Computed properties of CrPt5 (P4/mmm)

CrPt5 was modelled from CrNi5 (P4/mmm) by replacing Ni by Pt.

Method
The geometry is from PBEsol (VASP, 500 eV cutoff) under symmetry constraints. Single-point runs followed with PBEsol+SOC (VASP). Values from the machine-learned potential MACE-MPA-0 and r2SCAN (VASP) follow a separate relaxation.

Computing times, on virtual CPUs of a shared Intel Xeon server
Method | k-points | One run
PBEsol (VASP) | 16×16×4 | not given
PBEsol+SOC (VASP) | 16×16×4 | not given
r2SCAN (VASP) | 16×16×4 | not given
mBEEF (VASP) | 16×16×4 | not given
MACE-MPA-0 | n/a | under 1 s on 1 CPU
PBEsol+DMFT (w2dynamics) | 18×18×4 | 5.5 min on 8 CPUs
One run is the wall time to compute the 6-atom cell from scratch, at fixed geometry with those k-points, plus any analysis of its bands, orbitals and charges, which differs between methods. DMFT's k-points and times are for primitive cells, which can have fewer atoms, and one run covers its bands and all the iterations of its loop.

The density of states is a broadened average over interpolated bands, and can be 20% or more from the value at the Fermi level itself. The spins were started parallel, and another order may lie lower.

Structure
data_CrPt5
_symmetry_space_group_name_H-M 'P4/mmm'
_symmetry_Int_Tables_number 123
_cell_length_a 2.708
_cell_length_b 2.708
_cell_length_c 11.753
_cell_angle_alpha 90
_cell_angle_beta 90
_cell_angle_gamma 90
loop_
_atom_site_label
_atom_site_fract_x
_atom_site_fract_y
_atom_site_fract_z
Cr1 0 0 0
Pt1 0.5 0.5 0.5
Pt2 0 0 0.3275
Pt3 0.5 0.5 0.1499

Stability
At 0 K, MACE-MPA-0 finds no imaginary vibration in a supercell of 24 atoms.

Properties
Property | Method and value
Formation energy (eV/atom) | PBEsol gives −0.116, MACE-MPA-0 gives −0.125
Spin moment per atom (μB) | PBEsol gives 0.07, PBEsol+SOC gives 0.07, r2SCAN gives 0.37
Volume per atom (Å³) | PBEsol gives 14.37, MACE-MPA-0 gives 15.13
Bulk modulus (GPa) | MACE-MPA-0 gives 233
Density of states at E_F (states/eV per atom) | PBEsol gives 1.27, PBEsol+SOC gives 1.14, r2SCAN gives 1.17

It has no band gap in PBEsol, and the states at the Fermi level are mainly Pt d and Cr d. Dynamical mean-field theory (PBEsol+DMFT in w2dynamics; U = 4.5 eV and J = 0.7 eV on Cr d) describes the paramagnet at 600 K. Such results depend on U and J. The paramagnet is a metal whose quasiparticles are damped, so its mass enhancement is rough. It has a mass enhancement of 1.4 and unscreened d moments of up to 1.2 μB.